Relaxed structures: Rh3Pb2Se2

One point defect at a time was put into Rh3Pb2Se2: Se vacancy; Rh-on-Pb antisite (8-fold site); Rh-on-Pb antisite (6-fold site). The perfect cell has 28 atoms. Its lattice was held, and the atoms relaxed.

A neutral Se vacancy in Rh3Pb2Se2 (R-3m), 28-atom cell, relaxed in r2SCAN (VASP):
{"group": "R3m", "cell": {"a": 11.548, "c": 14.625}, "sites": [["Pb", "3a", 0, 0, 0.5044], ["Pb", "3a", 0, 0, 0.992], ["Pb", "9b", 0.0036, 0.5018, 0.9969], ["Pb", "9b", 0.1762, 0.3523, 0.8357], ["Rh", "9b", 0.0843, 0.1687, 0.6696], ["Rh", "9b", 0.1579, 0.079, 0.3333], ["Rh", "18c", 0.0843, 0.4176, 0.6674], ["Se", "3a", 0, 0, 0.7886], ["Se", "9b", 0.1667, 0.3334, 0.547], ["Se", "9b", 0.1698, 0.3395, 0.1173]]}

A neutral Rh-on-Pb antisite (8-fold site) in Rh3Pb2Se2 (R-3m), 28-atom cell, relaxed in r2SCAN (VASP):
{"group": "R3m", "cell": {"a": 11.548, "c": 14.625}, "sites": [["Pb", "3a", 0, 0, 0.4961], ["Pb", "9b", 0.0037, 0.5018, 0.4976], ["Pb", "9b", 0.1671, 0.3343, 0.3299], ["Rh", "3a", 0, 0, 0.0283], ["Rh", "9b", 0.0835, 0.1671, 0.6629], ["Rh", "9b", 0.1663, 0.0832, 0.3252], ["Rh", "18c", 0.0005, 0.2464, 0.0017], ["Se", "3a", 0, 0, 0.1975], ["Se", "3a", 0, 0, 0.7866], ["Se", "9b", 0.1698, 0.3396, 0.1174], ["Se", "9b", 0.17, 0.3401, 0.5461]]}

A neutral Rh-on-Pb antisite (8-fold site) in Rh3Pb2Se2 (R-3m), 28-atom cell, relaxed in PBEsol (VASP):
{"group": "R3m", "cell": {"a": 11.44, "c": 14.401}, "sites": [["Pb", "3a", 0, 0, 0.4983], ["Pb", "9b", 0.0032, 0.5016, 0.5], ["Pb", "9b", 0.167, 0.3339, 0.3326], ["Rh", "3a", 0, 0, 0.0265], ["Rh", "9b", 0.0836, 0.1671, 0.6673], ["Rh", "9b", 0.1663, 0.0831, 0.327], ["Rh", "18c", 0.0005, 0.2454, 0.003], ["Se", "3a", 0, 0, 0.1972], ["Se", "3a", 0, 0, 0.7937], ["Se", "9b", 0.1688, 0.3376, 0.5466], ["Se", "9b", 0.1697, 0.3393, 0.121]]}

A neutral Rh-on-Pb antisite (6-fold site) in Rh3Pb2Se2 (R-3m), 28-atom cell, relaxed in r2SCAN (VASP):
28
Lattice="-5.7741 -3.3337 4.8751 0 6.6673 4.8751 -5.7741 3.3337 -4.8751" pbc="T T T"
Pb -5.781 6.581 -2.444
Se -5.78 3.308 -1.856
Rh -7.273 2.421 -0.23
Rh -4.286 2.422 -0.23
Rh -5.78 4.94 -0.089
Rh -10.125 2.44 0.05
Pb -8.671 4.936 -0.006
Pb -2.89 4.936 -0.006
Pb -5.78 9.922 -0.024
Pb -5.78 -0.018 0.06
Rh -1.435 2.439 0.052
Se -5.778 6.762 1.588
Se -8.543 1.638 1.689
Se -3.02 1.64 1.691
Pb -8.695 8.306 2.467
Pb -2.864 8.308 2.468
Rh -5.78 4.733 2.837
Se -8.323 4.914 3.063
Se -3.235 4.916 3.065
Se -5.781 0.072 3.205
Rh -10.052 4.072 4.669
Rh -1.509 4.072 4.673
Rh -8.66 6.584 4.848
Rh -2.902 6.584 4.853
Rh -5.781 1.586 5.091
Rh -7.283 4.108 5.159
Rh -4.28 4.107 5.159
Se -5.781 3.252 6.772

A neutral Rh-on-Pb antisite (6-fold site) in Rh3Pb2Se2 (R-3m), 28-atom cell, relaxed in PBEsol (VASP):
28
Lattice="-5.7201 -3.3025 4.8002 0 6.605 4.8002 -5.7201 3.3025 -4.8002" pbc="T T T"
Pb -5.726 6.515 -2.409
Se -5.726 3.293 -1.843
Rh -7.195 2.408 -0.21
Rh -4.257 2.408 -0.21
Rh -5.726 4.897 -0.062
Rh -10.029 2.413 0.045
Rh -1.424 2.412 0.045
Pb -8.592 4.889 -0.011
Pb -2.86 4.889 -0.011
Pb -5.726 9.829 -0.01
Pb -5.726 -0.016 0.063
Se -5.726 6.709 1.599
Se -8.456 1.627 1.691
Se -2.997 1.627 1.691
Pb -8.606 8.229 2.422
Pb -2.846 8.229 2.422
Rh -5.726 4.649 2.786
Se -8.25 4.869 2.992
Se -3.202 4.868 2.992
Se -5.726 0.068 3.124
Rh -9.952 4.042 4.607
Rh -1.5 4.042 4.608
Rh -8.575 6.522 4.775
Rh -2.878 6.522 4.775
Rh -5.727 1.577 4.989
Rh -7.194 4.068 5.063
Rh -4.259 4.067 5.063
Se -5.726 3.208 6.691
